Gd2Fe14Zn3C2 (C2/m)

The starting structure is that of Ho2Fe14Ga3C2 (C2/m), with Ho replaced by Gd, and Ga replaced by Zn.

VASP relaxed the atoms and the lattice in PBE+U, with PBE PAW potentials (C, Fe_pv, Zn, Gd), a 520 eV cutoff, Gaussian smearing of 0.1 eV, U = 6 eV on Gd f and 4×4×4 k-points along the computed cell's own vectors. The spins are collinear and spin–orbit coupling is left out, so no moment has an orbital part. An atom's moment is the part within a sphere round it, so the atoms' moments needn't add up to the cell's. In a test, such moments on V to Ni lay typically 0.2 to 0.4 μB from measured ordered moments. In a test, a search of spin orders like the one below ended with antiparallel spins for three in four known antiferromagnets, and with parallel ones for seven in eight ferromagnets.

Computing times, on virtual CPUs of a shared server
Method | k-points | Work | Runs | Total CPU time
PBE+U (VASP) | 4×4×4 | 1 cell of 21 atoms, relaxed | 3 | 7.9 h
A total includes any relaxation, mostly from another method's geometry, and further runs for band edges, spin states, other properties or references, whose cells and meshes can differ.

The PBE+U formation energy is against the pure elements, each relaxed by the same method, and has no fitted corrections. In a test on known compounds, such values lay typically 0.05 eV per atom from measured enthalpies, and over 0.18 in one case of ten. It doesn't show whether the crystal is stable against other compounds.

Net spin moment of the 21-atom cell: PBE+U gives 12.74 μB
Formation energy: PBE+U gives −0.040 eV/atom
Volume: PBE+U gives 12.87 Å³ per atom

In PBE+U the state given has antiparallel spins that don't cancel, and no gap or one of under 0.1 eV. Its spins started with sizes of 3 μB on Fe and 7 μB on Gd. The crystal was first relaxed from a start with the spin of Gd opposed to those of the 3d metals, and one other pattern of signs was then tried at that geometry. The first state is the one given. The other had parallel spins, with a net moment of 41.06 μB for this cell, and lay 25 meV per atom of Fe or Gd above it. An order that wasn't tried may lie lower. The relaxation kept the symmetry of the atoms and their starting spins. Any distortions of under 0.02 Å were then averaged out.

The crystal is monoclinic (C2/m). Its 21-atom cell in POSCAR format:
Gd2Fe14Zn3C2
1.0
4.8659 -4.3239 0.0094
4.8659 4.3239 0.0094
-0.9915 0 6.4213
C Fe Zn Gd
2 14 3 2
Direct
0 0.5 0.5
0.5 0 0.5
0.0935 0.0935 0.9065
0.9065 0.9065 0.0935
0.6528 0.6528 0.8473
0.1538 0.6519 0.3468
0.6519 0.1538 0.3468
0.3472 0.3472 0.1527
0.8462 0.3481 0.6532
0.3481 0.8462 0.6532
0.2834 0.7166 0
0.0023 0.285 0.2847
0.715 0.9977 0.7153
0.9977 0.715 0.7153
0.285 0.0023 0.2847
0.7166 0.2834 0
0 0 0.5
0.5 0 0
0 0.5 0
0.3482 0.3482 0.6633
0.6518 0.6518 0.3367

Spin moments in μB, in the same order of atoms:
PBE+U: −0.14 −0.14 2.52 2.52 2.43 1.91 1.91 2.43 1.91 1.91 2.37 1.69 1.69 1.69 1.69 2.37 −0.07 −0.08 −0.08 −7.02 −7.02